Relaxed structures: La3NiAlS7

In La3NiAlS7, one S atom in 28 (site 3 of 3) was replaced by P or As. All runs used one cell of 48 atoms, in which the atoms and the lattice relaxed.

La3NiAlS7 (P63), spin-polarized, not the ground state, relaxed in r2SCAN:
{"group": "P6_3", "cell": {"a": 10.098, "c": 6.188}, "sites": [["Al", "2b", "1/3", "2/3", 0.5981], ["La", "6c", 0.147, 0.7726, 0.0216], ["Ni", "2a", 0, 0, 0.2099], ["S", "2b", "1/3", "2/3", 0.239], ["S", "6c", 0.0893, 0.8669, 0.4493], ["S", "6c", 0.0988, 0.5223, 0.7411]]}

La3NiAlS7 (P63), spin-polarized, not the ground state, relaxed in PBEsol:
{"group": "P6_3", "cell": {"a": 9.915, "c": 6.12}, "sites": [["Al", "2b", "1/3", "2/3", 0.4003], ["La", "6c", 0.152, 0.3737, 0.9772], ["Ni", "2a", 0, 0, 0.2941], ["S", "2b", "1/3", "2/3", 0.763], ["S", "6c", 0.091, 0.2209, 0.5508], ["S", "6c", 0.0929, 0.5706, 0.2586]]}

La3NiAlS7 (P63), spin-polarized, not the ground state, relaxed in HSE06:
{"group": "P6_3", "cell": {"a": 10.098, "c": 6.166}, "sites": [["Al", "2b", "1/3", "2/3", 0.5977], ["La", "6c", 0.145, 0.7706, 0.0205], ["Ni", "2a", 0, 0, 0.2099], ["S", "2b", "1/3", "2/3", 0.2373], ["S", "6c", 0.0888, 0.8648, 0.4497], ["S", "6c", 0.0998, 0.521, 0.7425]]}

La3NiAlS7 (P63), spin-polarized, not the ground state, relaxed in HSE12s:
{"group": "P6_3", "cell": {"a": 10.126, "c": 6.146}, "sites": [["Al", "2b", "1/3", "2/3", 0.4038], ["La", "6c", 0.1432, 0.3747, 0.9811], ["Ni", "2a", 0, 0, 0.2872], ["S", "2b", "1/3", "2/3", 0.7644], ["S", "6c", 0.0883, 0.2257, 0.5476], ["S", "6c", 0.1012, 0.5806, 0.2586]]}

P substituting for S (site 3 of 3) in La3NiAlS7 (P63), 1 in 28, spin-polarized, not the ground state, relaxed in r2SCAN:
48
Lattice="10.1111 -0.0303 -0.0014 -5.0816 8.7535 0.0159 -0.0018 0.0226 12.3448" pbc="T T T"
S 8.331 0.744 0.269
S 1.599 1.136 0.331
S 5.249 6.774 0.315
S 4.966 2.89 1.611
S 1.7 4.574 1.617
S 0.253 7.859 1.592
P -2.037 4.783 1.735
Ni 5.024 8.722 1.801
Al -0.008 5.793 2.451
La 7.077 1.37 2.876
La 2.623 1.969 3.002
La 5.337 5.464 2.95
S -0.223 1.967 3.403
S 3.428 7.635 3.414
S -3.302 7.957 3.399
S 4.823 0.865 4.671
S 6.966 3.752 4.668
S 3.381 4.162 4.737
S -0.011 5.839 4.687
Ni -0.003 0.024 4.872
Al 5.064 2.915 5.563
La -2.036 7.454 6.027
La -0.394 3.298 6.051
La 2.385 6.792 6.051
S 8.32 0.794 6.5
S 1.593 1.173 6.462
S 5.246 6.806 6.495
S 5.082 2.917 7.786
S 1.621 4.596 7.793
S -1.933 5.05 7.779
S 0.236 7.899 7.79
Ni 0.003 0.025 7.956
Al -0.03 5.848 8.676
La 2.655 1.985 9.103
La 5.448 5.476 9.135
La 7.085 1.299 9.151
S -0.199 1.958 9.564
S 3.457 7.583 9.564
S -3.271 7.983 9.601
S 3.393 4.178 10.843
S 4.781 0.87 10.859
S 6.966 3.733 10.907
S -0.051 5.845 10.905
Ni -5.077 8.763 11.054
Al 5.034 2.926 11.74
La -0.333 3.258 12.227
La 2.387 6.769 12.201
La -2.052 7.473 12.27

P substituting for S (site 3 of 3) in La3NiAlS7 (P63), 1 in 28, spin-polarized, not the ground state, relaxed in PBEsol:
48
Lattice="9.9239 0.0122 0.0045 -4.9514 8.512 0.0257 0.0056 0.04 12.3021" pbc="T T T"
S 8.212 0.787 0.296
S 1.572 1.074 0.342
S 5.132 6.668 0.351
S 4.896 2.867 1.582
S 1.729 4.464 1.621
S 0.23 7.721 1.616
P -2.003 4.647 1.668
Ni 9.917 0.026 1.825
Al -0.041 5.623 2.449
La 6.991 1.455 2.849
La 2.641 1.884 2.94
La 5.249 5.345 2.946
S -0.167 1.848 3.442
S 3.408 7.509 3.434
S -3.245 7.739 3.433
S 4.787 0.802 4.64
S 6.866 3.733 4.706
S 3.274 4.072 4.703
S 0.033 5.697 4.692
Ni 0.011 0.03 4.905
Al 4.972 2.853 5.544
La -0.305 3.224 6.034
La 2.334 6.693 6.008
La -1.981 7.216 6.003
S 8.214 0.83 6.499
S 1.585 1.13 6.477
S 5.156 6.719 6.474
S 4.977 2.874 7.766
S 1.69 4.495 7.759
S -1.894 4.87 7.763
S 0.23 7.785 7.756
Ni 0.015 0.042 7.968
Al 0.011 5.721 8.626
La 6.995 1.368 9.1
La 2.652 1.894 9.089
La 5.302 5.375 9.088
S -0.15 1.888 9.555
S 3.426 7.458 9.569
S -3.209 7.749 9.6
S 4.762 0.809 10.822
S 6.878 3.735 10.826
S 3.29 4.108 10.807
S 0.005 5.72 10.845
Ni 4.979 8.544 11.079
Al 4.97 2.883 11.669
La -0.284 3.228 12.171
La 2.326 6.686 12.177
La -2.009 7.169 12.232

P substituting for S (site 3 of 3) in La3NiAlS7 (P63), 1 in 28, spin-polarized, not the ground state, relaxed in HSE06 (doubtful):
48
Lattice="10.1152 -0.0392 0.0007 -5.0913 8.7645 0.0129 0.0008 0.02 12.2832" pbc="T T T"
S 8.31 0.733 0.262
S 1.602 1.156 0.323
S 5.252 6.758 0.309
S 4.966 2.892 1.619
S 1.679 4.559 1.599
S 0.267 7.853 1.575
P -2.051 4.796 1.725
Ni 5.019 8.722 1.791
Al -0.013 5.793 2.437
La 7.071 1.351 2.867
La 5.345 5.469 2.945
La 2.612 1.986 3
S -0.231 1.976 3.382
S 3.413 7.617 3.39
S -3.282 7.967 3.368
S 4.809 0.872 4.64
S 6.973 3.735 4.627
S 3.397 4.172 4.712
S -0.016 5.84 4.673
Ni -0.001 0.019 4.846
Al 5.071 2.915 5.537
La -0.418 3.298 6.026
La 2.392 6.773 6.032
La -2.028 7.479 5.999
S 1.604 1.191 6.423
S 8.304 0.779 6.464
S 5.259 6.791 6.456
S 1.598 4.584 7.749
S -1.941 5.076 7.728
S 0.25 7.893 7.744
S 5.09 2.913 7.761
Ni 0.007 0.024 7.913
Al -0.038 5.85 8.636
La 7.078 1.271 9.117
La 2.647 2.004 9.063
La 5.473 5.473 9.099
S -0.213 1.975 9.509
S 3.448 7.563 9.509
S -3.258 7.998 9.545
S 4.762 0.876 10.8
S 6.973 3.709 10.849
S 3.411 4.189 10.781
S -0.062 5.847 10.867
Ni -5.081 8.773 10.991
Al 5.036 2.925 11.686
La 2.394 6.749 12.144
La -0.353 3.252 12.173
La -2.048 7.505 12.222

P substituting for S (site 3 of 3) in La3NiAlS7 (P63), 1 in 28, spin-polarized, not the ground state, relaxed in HSE12s (doubtful):
48
Lattice="10.1423 -0.0376 -0.0005 -5.1034 8.7913 0.0139 -0.0007 0.0207 12.2455" pbc="T T T"
S 8.313 0.731 0.245
S 1.611 1.182 0.304
S 5.286 6.764 0.292
S 4.984 2.903 1.625
S 1.668 4.571 1.599
S 0.285 7.87 1.577
P -2.044 4.834 1.723
Ni 5.035 8.751 1.768
Al -0.006 5.817 2.439
La 7.077 1.334 2.871
La 5.385 5.485 2.948
La 2.61 2.013 2.999
S -3.267 7.999 3.341
S -0.246 1.998 3.354
S 3.419 7.619 3.365
S 4.808 0.887 4.633
S 6.986 3.725 4.622
S 3.423 4.189 4.704
S -0.015 5.858 4.669
Ni -0.003 0.019 4.814
Al 5.083 2.923 5.531
La -0.444 3.31 6.018
La 2.407 6.774 6.024
La -2.02 7.522 5.99
S 8.305 0.777 6.427
S 1.611 1.216 6.387
S 5.289 6.8 6.418
S 5.1 2.922 7.747
S 1.583 4.595 7.734
S -1.943 5.111 7.71
S 0.263 7.905 7.728
Ni 0.006 0.023 7.871
Al -0.04 5.869 8.621
La 2.643 2.031 9.045
La 7.08 1.256 9.096
La 5.509 5.488 9.08
S -0.231 1.994 9.46
S 3.451 7.566 9.463
S -3.248 8.029 9.5
S 4.758 0.893 10.774
S 6.985 3.698 10.813
S 3.437 4.207 10.754
S -0.066 5.869 10.846
Ni -5.094 8.8 10.94
Al 5.049 2.935 11.659
La -0.377 3.265 12.139
La 2.412 6.752 12.116
La -2.04 7.556 12.197

As substituting for S (site 3 of 3) in La3NiAlS7 (P63), 1 in 28, spin-polarized, not the ground state, relaxed in r2SCAN:
48
Lattice="10.1124 -0.0403 -0.0107 -5.091 8.753 0.0192 -0.0136 0.0201 12.3754" pbc="T T T"
S 8.346 0.745 0.257
S 1.609 1.122 0.345
S 5.236 6.77 0.316
S 4.939 2.879 1.604
S 1.729 4.58 1.619
S 0.25 7.861 1.583
As -2.086 4.723 1.749
Ni 5.013 8.71 1.805
Al 0.028 5.799 2.455
La 7.079 1.393 2.858
La 2.62 1.944 3.015
La 5.26 5.456 2.96
S -0.219 1.959 3.429
S 3.397 7.645 3.43
S -3.332 7.937 3.418
S 4.827 0.854 4.672
S 6.942 3.761 4.677
S -0.016 5.838 4.692
S 3.351 4.139 4.762
Ni -0.009 0.023 4.892
Al 5.052 2.902 5.572
La -2.056 7.436 6.032
La -0.391 3.297 6.061
La 2.364 6.8 6.069
S 8.318 0.794 6.523
S 1.591 1.16 6.483
S 5.224 6.794 6.513
S 5.078 2.906 7.797
S 1.612 4.596 7.81
S -1.944 5.04 7.797
S 0.212 7.899 7.806
Ni -0.003 0.023 7.979
Al -0.043 5.845 8.691
La 2.658 1.971 9.11
La 5.427 5.464 9.146
La 7.083 1.3 9.168
S -0.195 1.953 9.59
S 3.439 7.577 9.583
S -3.293 7.976 9.633
S 4.778 0.865 10.876
S 6.953 3.735 10.935
S 3.373 4.166 10.86
S -0.061 5.842 10.921
Ni -5.095 8.756 11.09
Al 5.017 2.92 11.762
La -0.298 3.247 12.229
La 2.372 6.775 12.215
La -2.069 7.461 12.285

As substituting for S (site 3 of 3) in La3NiAlS7 (P63), 1 in 28, spin-polarized, not the ground state, relaxed in PBEsol:
48
Lattice="9.9236 -0.0379 -0.0154 -4.9946 8.5736 0.0236 -0.0191 0.0228 12.2375" pbc="T T T"
S 8.215 0.756 0.244
S 1.589 1.055 0.349
S 5.105 6.646 0.308
S 4.835 2.821 1.592
S 1.771 4.492 1.609
S 0.213 7.743 1.573
As -2.091 4.56 1.714
Ni 4.912 8.538 1.805
Al 0.011 5.659 2.416
La 6.968 1.411 2.81
La 5.091 5.348 2.912
La 2.587 1.847 2.976
S -0.203 1.917 3.382
S 3.333 7.533 3.397
S -3.301 7.744 3.378
S 4.77 0.786 4.619
S 6.837 3.757 4.615
S 3.216 4.053 4.713
S -0.012 5.727 4.653
Ni -0.007 0.032 4.856
Al 4.956 2.85 5.495
La -0.319 3.23 5.984
La 2.294 6.722 5.998
La -2.056 7.227 5.959
S 8.181 0.809 6.449
S 1.559 1.105 6.401
S 5.097 6.669 6.439
S 4.99 2.858 7.718
S 1.649 4.509 7.724
S -1.937 4.868 7.717
S 0.166 7.798 7.72
Ni -0.006 0.028 7.912
Al -0.042 5.728 8.582
La 2.641 1.875 8.996
La 5.261 5.369 9.04
La 6.994 1.343 9.062
S -0.152 1.903 9.493
S 3.365 7.461 9.471
S -3.252 7.795 9.534
S 3.24 4.079 10.737
S 4.732 0.796 10.752
S 6.854 3.741 10.832
S -0.06 5.719 10.807
Ni -5.001 8.578 10.996
Al 4.921 2.865 11.617
La -0.232 3.183 12.094
La 2.292 6.696 12.072
La -2.07 7.227 12.151
